Monoclinic Ca4YScS6 from first principles

Ca4YScS6 was built from Ca2LaSe3 (Immm) by replacing La by Sc, then replacing 50% of the Sc by Y in an ordered pattern, then replacing Se by S.

r2SCAN: meta-GGA DFT, gave the structure
HSE06: hybrid DFT, relaxed for itself
PBEsol: plane-wave DFT, relaxed for itself

Computing times, on virtual CPUs of a shared AMD EPYC server
Method | k-points | One run
r2SCAN | 6×5×6 | 1.7 min on 1 CPU
PBEsol | 6×5×6 | 58 s on 1 CPU
r2SCAN+SOC | 6×5×6 | 2.5 min on 2 CPUs
HSE06 | 6×5×6 | 96 s on 8 CPUs
One run is the wall time to compute the 12-atom cell from scratch, at fixed geometry with those k-points, plus any analysis of its bands, orbitals and charges, which differs between methods.

The formation energy's elemental references include the S8 molecule. HSE06 tends to make a metal's bands too wide and its moments too large, so a GGA is often nearer to measurement. The density of states is a broadened average over interpolated bands, and can be 20% or more from the value at the Fermi level itself.

The crystal is monoclinic (C2/m). Its primitive cell in fractional coordinates:
a, b, c = 6.804, 6.802, 6.835 Å; α, β, γ = 99.64°, 119.85°, 70.34°
Ca 0.8322 0.5 0.6644
Ca 0.3308 0 0.6617
Ca 0.6692 0 0.3383
Ca 0.1678 0.5 0.3356
S 0.2552 0.2536 0
S 0.7448 0.7464 0
S 0.9033 0.2555 0.3186
S 0.4153 0.7445 0.3186
S 0.5847 0.2555 0.6814
S 0.0967 0.7445 0.6814
Y 0 0 0
Sc 0.5 0.5 0

Property | Method and value
Formation energy (eV/atom) | r2SCAN gives −2.355, HSE06 gives −2.207, PBEsol gives −2.147
Volume per atom (Å³) | r2SCAN gives 21.53, HSE06 gives 21.42, PBEsol gives 20.76
Bulk modulus (GPa) | PBEsol gives 74
Density of states within 0.4 eV of E_F (states/eV per atom) | r2SCAN gives 0.34, HSE06 gives 0.28, PBEsol gives 0.32
Shear modulus (GPa) | PBEsol gives 51
Debye temperature from elasticity (K) | PBEsol gives 474

It has no band gap in r2SCAN. It has none in HSE06 either.

At 0 K, r2SCAN finds no imaginary vibration at the zone centre.